Crystal record: HfNbSe3Te (Pm)

This crystal was derived from HfTaSe3Te (Pm; itself made from HfSe2 by substitution) by replacing Ta by Nb.

Method
Our DFT code relaxed the cell in r2SCAN+rVV10, with our DFT code's soft PAW datasets, plane waves to 500 eV, Gaussian smearing of 0.1 eV. That geometry also served for the hybrid HSE06 (our DFT code). A copy was also relaxed with rVV10 (our DFT code).

Computing times, on virtual CPUs of a shared AMD EPYC server
Method | k-points | One run
r2SCAN+rVV10 (our DFT code) | 5×8×3 | 2.3 min on 2 CPUs
r2SCAN+rVV10 (VASP) | 5×8×3 | not given
rVV10 (our DFT code) | 5×8×3 | 2.7 min on 1 CPU
HSE03 (our DFT code) | 3×5×1 | 80 s on 2 CPUs
HSE06 (our DFT code) | 5×8×3 | 4 min on 8 CPUs
PBEsol+DMFT (w2dynamics) | 10×6×4 | not given
One run is the wall time to compute the 12-atom cell from scratch, at fixed geometry with those k-points, plus any analysis of its bands, orbitals and charges, which differs between methods. DMFT's k-points and times are for primitive cells, which can have fewer atoms, and one run covers its bands and all the iterations of its loop.

HSE06 tends to make a metal's bands too wide and its moments too large, so a GGA is often nearer to measurement. The density of states is a broadened average over interpolated bands, and can be 20% or more from the value at the Fermi level itself.

Structure
The crystal is monoclinic (Pm). Its primitive cell in extended XYZ format, in Å:
12
Lattice="6.3486 0 0.0075 0 3.6558 0 0.0153 0 12.7753" pbc="T T T"
Se 1.028 1.828 4.668
Se 2.08 0 1.672
Se 1.044 1.828 11.265
Se 4.28 0 4.64
Se 5.319 1.828 1.661
Se 4.277 0 11.259
Te 2.111 0 8.102
Te 5.307 1.828 8.094
Hf 3.172 1.828 0.08
Hf 3.185 1.828 6.166
Nb 6.346 0 0.079
Nb 0.019 0 6.235

Properties
Property | Method and value
Formation energy (eV/atom) | r2SCAN+rVV10 gives −1.083, rVV10 gives −0.874
Volume per atom (Å³) | r2SCAN+rVV10 gives 24.71, rVV10 gives 25.35
Density of states within 0.4 eV of E_F (states/eV per atom) | r2SCAN+rVV10 gives 0.47, HSE06 gives 0.40, rVV10 gives 0.52

It has no band gap in r2SCAN+rVV10. It has none in HSE06 either. Dynamical mean-field theory (PBEsol+DMFT in w2dynamics; U = 3 eV and J = 0.48 eV on Nb d; a static U of 3 eV on Se p and 2 eV on Te p) describes the paramagnet at 600 K. Such results depend on U and J, and some true Mott insulators stay metals. The paramagnet is a Fermi liquid. It has a mass enhancement of 1.2 and no large unscreened d moment.